Relaxed structures: RuNiGeSi

Films of RuNiGeSi with (100) faces were cut to different thicknesses. Each has the bulk's composition, and bare surfaces. Indices refer to the conventional cell of the ordered crystal (P21). The in-plane lattice was held at the bulk's, and all atoms relaxed.

The (100) surface of RuNiGeSi (P21), 4.7 Å film, relaxed in r2SCAN (VASP):
8
Lattice="4.6457 0 0 0 4.7108 0 0 0 16.2237" pbc="T T F"
Ge 1.504 4.217 6.531
Ru 0.748 1.871 6.645
Si 3.126 1.977 7.402
Ni 3.914 4.343 7.469
Ni 1.591 0.427 8.755
Si 0.803 2.792 8.822
Ru 3.071 2.899 9.579
Ge 3.826 0.553 9.692

The (100) surface of RuNiGeSi (P21), 4.7 Å film, relaxed in PBE (GPAW):
8
Lattice="4.6874 0 0 0 4.7574 0 0 0 16.2237" pbc="T T F"
Ge 1.517 4.256 6.508
Ru 0.757 1.887 6.643
Si 3.152 2.001 7.383
Ni 3.949 4.392 7.457
Ni 1.606 0.425 8.767
Si 0.808 2.816 8.841
Ru 3.1 2.93 9.581
Ge 3.861 0.561 9.716

The (100) surface of RuNiGeSi (P21), 9.4 Å film, relaxed in r2SCAN (VASP):
16
Lattice="4.6457 0 0 0 4.7108 0 0 0 20.9051" pbc="T T F"
Ge 1.468 4.212 6.516
Ru 0.705 1.861 6.661
Si 3.083 1.986 7.421
Ni 3.91 4.263 7.476
Ni 1.679 0.458 8.741
Si 0.772 2.781 8.83
Ge 3.949 0.51 9.639
Ru 3.017 2.951 9.733
Ru 0.694 1.848 11.172
Ge 1.626 4.289 11.266
Si 3.095 2.018 12.076
Ni 4.002 4.342 12.164
Ni 1.587 0.536 13.429
Si 0.76 2.813 13.484
Ru 3.028 2.938 14.245
Ge 3.791 0.587 14.389

The (100) surface of RuNiGeSi (P21), 9.4 Å film, relaxed in PBE (GPAW):
16
Lattice="4.6874 0 0 0 4.7574 0 0 0 20.9051" pbc="T T F"
Ge 1.482 4.256 6.47
Ru 0.708 1.882 6.637
Si 3.106 2.01 7.387
Ni 3.942 4.308 7.445
Ni 1.699 0.466 8.73
Si 0.78 2.813 8.824
Ge 3.986 0.511 9.639
Ru 3.047 2.977 9.726
Ru 0.703 1.869 11.179
Ge 1.642 4.335 11.267
Si 3.124 2.033 12.081
Ni 4.042 4.381 12.176
Ni 1.598 0.539 13.46
Si 0.763 2.837 13.518
Ru 3.051 2.965 14.268
Ge 3.825 0.591 14.435

The (100) surface of RuNiGeSi (P21), 14.0 Å film, relaxed in r2SCAN (VASP):
24
Lattice="4.6457 0 0 0 4.7108 0 0 0 25.5866" pbc="T T F"
Ge 1.46 4.216 6.531
Ru 0.701 1.865 6.677
Si 3.078 1.988 7.436
Ni 3.907 4.264 7.491
Ni 1.668 0.465 8.761
Si 0.758 2.781 8.848
Ge 3.938 0.511 9.651
Ru 3.002 2.955 9.75
Ru 0.664 1.845 11.19
Ge 1.616 4.298 11.276
Si 3.067 2.03 12.087
Ni 4.015 4.24 12.157
Ni 1.692 0.589 13.43
Si 0.744 2.799 13.5
Ge 3.939 0.531 14.31
Ru 2.987 2.983 14.396
Ru 0.679 1.874 15.836
Ge 1.615 4.318 15.935
Si 3.081 2.048 16.738
Ni 3.991 4.364 16.826
Ni 1.584 0.565 18.095
Si 0.755 2.841 18.151
Ru 3.024 2.963 18.909
Ge 3.783 0.612 19.056

The (100) surface of RuNiGeSi (P21), 14.0 Å film, relaxed in PBE (GPAW):
24
Lattice="4.6874 0 0 0 4.7574 0 0 0 25.5866" pbc="T T F"
Ge 1.478 4.26 6.468
Ru 0.704 1.887 6.631
Si 3.102 2.013 7.379
Ni 3.939 4.311 7.439
Ni 1.686 0.474 8.726
Si 0.765 2.814 8.821
Ge 3.972 0.518 9.631
Ru 3.031 2.986 9.72
Ru 0.671 1.87 11.177
Ge 1.628 4.347 11.249
Si 3.095 2.05 12.074
Ni 4.053 4.279 12.153
Ni 1.709 0.597 13.433
Si 0.751 2.826 13.512
Ge 3.972 0.529 14.338
Ru 3.014 3.007 14.41
Ru 0.687 1.891 15.866
Ge 1.628 4.359 15.955
Si 3.109 2.062 16.766
Ni 4.03 4.403 16.86
Ni 1.595 0.565 18.148
Si 0.758 2.864 18.207
Ru 3.048 2.99 18.955
Ge 3.822 0.617 19.118
